Relaxed structures: Sc3Zn2Ga

In Sc3Zn2Ga, every Ga atom was replaced by Al or Ge. Each began in the structure of Sc3Zn2Ga, and the atoms and the lattice relaxed within its symmetry.

Sc3Zn2Ga (P-3m1), relaxed in AM05 (VASP):
{"group": "P-3m1", "cell": {"a": 4.678, "c": 5.734}, "sites": [["Ga", "1b", 0, 0, 0.5], ["Sc", "1a", 0, 0, 0], ["Sc", "2d", "1/3", "2/3", 0.3346], ["Zn", "2d", "1/3", "2/3", 0.8445]]}

Sc3Zn2Ga (P-3m1), relaxed in MS1 (VASP):
{"group": "P-3m1", "cell": {"a": 4.738, "c": 5.798}, "sites": [["Ga", "1b", 0, 0, 0.5], ["Sc", "1a", 0, 0, 0], ["Sc", "2d", "1/3", "2/3", 0.3314], ["Zn", "2d", "1/3", "2/3", 0.8355]]}

Sc3Zn2Ga (P-3m1), relaxed in LDA (SIESTA):
{"group": "P-3m1", "cell": {"a": 4.597, "c": 5.635}, "sites": [["Ga", "1b", 0, 0, 0.5], ["Sc", "1a", 0, 0, 0], ["Sc", "2d", "1/3", "2/3", 0.3369], ["Zn", "2d", "1/3", "2/3", 0.8506]]}

Sc3Zn2Al (P-3m1), relaxed in PBEsol (our DFT code):
{"group": "P-3m1", "cell": {"a": 4.692, "c": 5.758}, "sites": [["Al", "1b", 0, 0, 0.5], ["Sc", "1a", 0, 0, 0], ["Sc", "2d", "1/3", "2/3", 0.3226], ["Zn", "2d", "1/3", "2/3", 0.8236]]}

Sc3Zn2Al (P-3m1), relaxed in HSE06 (our DFT code):
{"group": "P-3m1", "cell": {"a": 4.754, "c": 5.84}, "sites": [["Al", "1b", 0, 0, 0.5], ["Sc", "1a", 0, 0, 0], ["Sc", "2d", "1/3", "2/3", 0.3265], ["Zn", "2d", "1/3", "2/3", 0.8313]]}

Sc3Zn2Al (P-3m1), relaxed in LDA (SIESTA):
{"group": "P-3m1", "cell": {"a": 4.629, "c": 5.672}, "sites": [["Al", "1b", 0, 0, 0.5], ["Sc", "1a", 0, 0, 0], ["Sc", "2d", "1/3", "2/3", 0.3255], ["Zn", "2d", "1/3", "2/3", 0.8314]]}

Sc3Zn2Ge (P-3m1), relaxed in PBEsol (our DFT code):
{"group": "P-3m1", "cell": {"a": 4.645, "c": 5.733}, "sites": [["Ge", "1b", 0, 0, 0.5], ["Sc", "1a", 0, 0, 0], ["Sc", "2d", "1/3", "2/3", 0.3438], ["Zn", "2d", "1/3", "2/3", 0.8656]]}

Sc3Zn2Ge (P-3m1), relaxed in AM05 (VASP):
{"group": "P-3m1", "cell": {"a": 4.651, "c": 5.738}, "sites": [["Ge", "1b", 0, 0, 0.5], ["Sc", "1a", 0, 0, 0], ["Sc", "2d", "1/3", "2/3", 0.3435], ["Zn", "2d", "1/3", "2/3", 0.8645]]}

Sc3Zn2Ge (P-3m1), relaxed in MS1 (VASP):
{"group": "P-3m1", "cell": {"a": 4.705, "c": 5.81}, "sites": [["Ge", "1b", 0, 0, 0.5], ["Sc", "1a", 0, 0, 0], ["Sc", "2d", "1/3", "2/3", 0.3448], ["Zn", "2d", "1/3", "2/3", 0.8684]]}

Sc3Zn2Ge (P-3m1), relaxed in HSE06 (our DFT code):
{"group": "P-3m1", "cell": {"a": 4.707, "c": 5.805}, "sites": [["Ge", "1b", 0, 0, 0.5], ["Sc", "1a", 0, 0, 0], ["Sc", "2d", "1/3", "2/3", 0.3446], ["Zn", "2d", "1/3", "2/3", 0.8666]]}

Sc3Zn2Ge (P-3m1), relaxed in LDA (SIESTA):
{"group": "P-3m1", "cell": {"a": 4.575, "c": 5.648}, "sites": [["Ge", "1b", 0, 0, 0.5], ["Sc", "1a", 0, 0, 0], ["Sc", "2d", "1/3", "2/3", 0.3449], ["Zn", "2d", "1/3", "2/3", 0.8695]]}
